Computed properties of TaMoS4 (P-3m1)

The starting structure is that of MoS2 (P6_3/mmc), with 1/2 of the Mo replaced by Ta in one ordered arrangement.

Structure relaxed by PBE+D3(BJ) in the program VASP.

Computing times, on virtual CPUs of a shared server
Method | k-points | One run
PBE+D3(BJ) (VASP) | 11×11×1 | 3.9 min on 1 CPU
r2SCAN+rVV10 (VASP) | 11×11×1 | 25 min on 4 CPUs
One run is the wall time to compute the 12-atom cell from scratch, at fixed geometry with those k-points, plus any analysis of its bands, orbitals and charges, which differs between methods.

The density of states is a broadened average over interpolated bands, and can be 20% or more from the value at the Fermi level itself. The formation energy's elemental references include the S8 molecule.

The crystal is trigonal, P-3m1 (No. 164), with a = 3.227 Å, c = 24.018 Å. Its sites are S 2d (2/3, 1/3, 0.0601), 2d (2/3, 1/3, 0.1882), 2d (1/3, 2/3, 0.4404), 2d (1/3, 2/3, 0.3079); Mo 2d (1/3, 2/3, 0.1241); Ta 2d (2/3, 1/3, 0.3743).

Property | PBE+D3(BJ)
Formation energy (eV/atom) | −1.070
Volume per atom (Å³) | 18.05
Density of states within 0.4 eV of E_F (states/eV per atom) | 0.32

It has no band gap in PBE+D3(BJ), and the states at the Fermi level are mainly Ta d and S p.

A sample of this composition has been made, with a cell that fits P63/mmc (Hotje et al., 2005).